Relaxed structures: ScSnO2

Films of ScSnO2 with (11-20) faces were cut to different thicknesses. Each has the bulk's composition, and bare surfaces. Indices refer to the conventional cell of the ordered crystal (R-3m). The in-plane lattice was held at the bulk's, and all atoms relaxed.

ScSnO2 (R-3m), relaxed in PBEsol:
{"group": "R-3m", "cell": {"a": 3.189, "c": 20.027}, "sites": [["O", "6c", 0, 0, 0.3854], ["Sc", "3a", 0, 0, 0], ["Sn", "3b", 0, 0, 0.5]]}

The (11-20) surface of ScSnO2 (R-3m), 4.8 Å film, relaxed in r2SCAN:
12
Lattice="6.9442 -0.0032 0 -1.4752 5.3486 0 0 0 16.1892" pbc="T T F"
Sn 3.472 -0.002 6.353
O 5.609 0.766 6.602
Sc -0.738 2.674 6.636
O -0.14 4.579 6.602
Sc 0 0 8.095
O 0.532 2.081 8.095
Sn 2.734 2.673 8.095
O 4.937 3.264 8.095
O 5.609 0.766 9.587
Sc -0.738 2.674 9.554
O -0.14 4.579 9.587
Sn 3.472 -0.002 9.836

The (11-20) surface of ScSnO2 (R-3m), 4.8 Å film, relaxed in PBEsol:
12
Lattice="6.9249 0 0 -1.4687 5.3249 0 0 0 16.1892" pbc="T T F"
Sn 3.462 0 6.38
O 5.603 0.763 6.6
Sc -0.734 2.662 6.642
O -0.147 4.562 6.6
Sc 0 0 8.095
O 0.526 2.075 8.095
Sn 2.728 2.662 8.095
O 4.93 3.25 8.095
Sc -0.734 2.662 9.547
O 5.603 0.763 9.589
O -0.147 4.562 9.589
Sn 3.462 0 9.81

The (11-20) surface of ScSnO2 (R-3m), 6.4 Å film, relaxed in r2SCAN:
16
Lattice="6.9442 -0.0032 0 -1.4752 5.3486 0 0 0 17.7838" pbc="T T F"
Sn 3.472 -0.002 6.382
O 5.603 0.76 6.615
O -0.134 4.585 6.615
Sc -0.738 2.674 6.747
Sc 0 0 7.93
Sn 2.734 2.673 7.959
O 0.547 2.054 8.11
O 4.922 3.291 8.11
O 5.66 0.617 9.674
O -0.191 4.729 9.674
Sn 3.472 -0.002 9.825
Sc -0.738 2.674 9.854
Sc 0 0 11.036
O 0.604 1.911 11.169
O 4.865 3.435 11.169
Sn 2.734 2.673 11.402

The (11-20) surface of ScSnO2 (R-3m), 6.4 Å film, relaxed in PBEsol:
16
Lattice="6.9249 0 0 -1.4687 5.3249 0 0 0 17.7838" pbc="T T F"
Sn 3.462 0 6.443
O 5.598 0.759 6.609
O -0.142 4.566 6.609
Sc -0.734 2.662 6.756
Sc 0 0 7.932
Sn 2.728 2.662 7.977
O 0.539 2.045 8.116
O 4.917 3.28 8.116
O 5.651 0.617 9.668
O -0.195 4.708 9.668
Sn 3.462 0 9.807
Sc -0.734 2.662 9.852
Sc 0 0 11.028
O 0.592 1.904 11.174
O 4.864 3.421 11.174
Sn 2.728 2.662 11.341

The (11-20) surface of ScSnO2 (R-3m), 8.0 Å film, relaxed in r2SCAN:
20
Lattice="6.9442 -0.0032 0 -1.4752 5.3486 0 0 0 19.3785" pbc="T T F"
Sn 3.472 -0.002 6.523
O 5.614 0.764 6.631
O -0.145 4.581 6.631
Sc -0.738 2.674 6.697
Sc 0 0 8.023
O 0.538 2.073 8.11
Sn 2.734 2.673 8.058
O 4.931 3.272 8.11
Sn 3.472 -0.002 9.689
O 5.687 0.617 9.689
Sc -0.738 2.674 9.689
O -0.218 4.729 9.689
O 0.538 2.073 11.268
Sn 2.734 2.673 11.32
O 4.931 3.272 11.268
Sc 0 0 11.356
O 5.614 0.764 12.747
Sc -0.738 2.674 12.682
O -0.145 4.581 12.747
Sn 3.472 -0.002 12.856

The (11-20) surface of ScSnO2 (R-3m), 8.0 Å film, relaxed in PBEsol:
20
Lattice="6.9249 0 0 -1.4687 5.3249 0 0 0 19.3785" pbc="T T F"
Sn 3.462 0 6.545
O 5.605 0.761 6.63
O -0.149 4.564 6.63
Sc -0.734 2.662 6.707
Sc 0 0 8.027
O 0.532 2.064 8.114
Sn 2.728 2.662 8.067
O 4.924 3.261 8.114
Sn 3.462 0 9.689
O 5.677 0.616 9.689
Sc -0.734 2.662 9.689
O -0.221 4.709 9.689
O 0.532 2.064 11.265
Sn 2.728 2.662 11.312
O 4.924 3.261 11.265
Sc 0 0 11.351
O 5.605 0.761 12.749
Sc -0.734 2.662 12.672
O -0.149 4.564 12.749
Sn 3.462 0 12.833

The (11-20) surface of ScSnO2 (R-3m), 9.6 Å film, relaxed in r2SCAN:
24
Lattice="6.9442 -0.0032 0 -1.4752 5.3486 0 0 0 20.9731" pbc="T T F"
Sn 3.472 -0.002 6.566
O 5.621 0.765 6.638
O -0.152 4.581 6.638
Sc -0.738 2.674 6.738
Sc 0 0 7.992
Sn 2.734 2.673 8.005
O 0.543 2.064 8.133
O 4.926 3.282 8.133
O 5.672 0.612 9.701
O -0.203 4.733 9.701
Sn 3.472 -0.002 9.759
Sc -0.738 2.674 9.776
Sc 0 0 11.197
Sn 2.734 2.673 11.214
O 0.534 2.059 11.272
O 4.935 3.287 11.272
O 5.664 0.608 12.84
O -0.195 4.738 12.84
Sn 3.472 -0.002 12.968
Sc -0.738 2.674 12.981
Sc 0 0 14.235
O 0.586 1.906 14.335
O 4.883 3.439 14.335
Sn 2.734 2.673 14.407

The (11-20) surface of ScSnO2 (R-3m), 9.6 Å film, relaxed in PBEsol:
24
Lattice="6.9249 0 0 -1.4687 5.3249 0 0 0 20.9731" pbc="T T F"
Sn 3.462 0 6.601
O 5.611 0.762 6.636
O -0.155 4.563 6.636
Sc -0.734 2.662 6.75
Sc 0 0 7.997
Sn 2.728 2.662 8.02
O 0.536 2.054 8.138
O 4.92 3.271 8.138
O 5.662 0.613 9.7
O -0.206 4.711 9.7
Sn 3.462 0 9.762
Sc -0.734 2.662 9.779
Sc 0 0 11.194
Sn 2.728 2.662 11.211
O 0.528 2.049 11.273
O 4.928 3.276 11.273
O 5.654 0.609 12.835
O -0.198 4.716 12.835
Sn 3.462 0 12.953
Sc -0.734 2.662 12.976
Sc 0 0 14.223
O 0.58 1.9 14.337
O 4.877 3.424 14.337
Sn 2.728 2.662 14.372
